CsRbZrF6 (P-3m1)

This crystal was built from CsRbZrF6 (P3m1; itself made from Rb2HfF6 by substitution) by rearranging the Rb and Cs atoms into a pattern of space group P-3m1.

How was it computed?
GPAW relaxed the cell in PBEsol, with GPAW's PBE PAW data sets, plane waves to 600 eV, Gaussian smearing of 0.02 eV. That geometry also served for the hybrid HSE06 (Quantum ESPRESSO).

Computing times, on virtual CPUs of a shared server
Method | k-points | One run
PBEsol (GPAW) | 4×4×2 | not given
r2SCAN (Quantum ESPRESSO) | 4×4×2 | 7.8 min on 8 CPUs
HSE06 (Quantum ESPRESSO) | 2×2×1 | 6.3 min on 8 CPUs
One run is the wall time to compute the 18-atom cell from scratch, at fixed geometry with those k-points, plus any analysis of its bands, orbitals and charges, which differs between methods.

Where are the atoms?
The crystal is trigonal (P-3m1). Its primitive cell in extended XYZ format, in Å:
18
Lattice="6.2356 0 0 -3.1178 5.4002 0 0 0 9.7677" pbc="T T T"
F 4.778 0.842 3.792
F 4.788 0.836 8.653
F 3.118 3.717 3.792
F 3.118 3.729 8.653
F 1.458 0.842 3.792
F 1.448 0.836 8.653
F -1.67 4.565 1.115
F -1.66 4.558 5.976
F 0 1.671 1.115
F 0 1.684 5.976
F 1.67 4.565 1.115
F 1.66 4.558 5.976
Rb 0 3.6 3.394
Rb 3.118 1.8 6.374
Cs 0 3.6 8.294
Cs 3.118 1.8 1.474
Zr 0 0 0
Zr 0 0 4.884

What does the calculation predict?
Property | Method and value
Band gap (eV) | PBEsol gives 7.06, HSE06 gives 9.24
Formation energy (eV/atom) | PBEsol gives −3.428
Volume per atom (Å³) | PBEsol gives 18.27

In PBEsol the gap is nearly direct in this ordered cell; the valence edge is mainly F p; the conduction edge is mainly Zr d. Local-orbital PBE in the program CP2K disagrees on the volume per atom, giving 19.94 Å³.

What is known of its stability?
At 0 K, the machine-learned potential PET-MAD-S 1.6 finds it unstable, with imaginary vibration at the zone centre (down to 29i cm⁻¹). In PBEsol another ordering, of space group P-3m1, lies 2 meV/atom lower.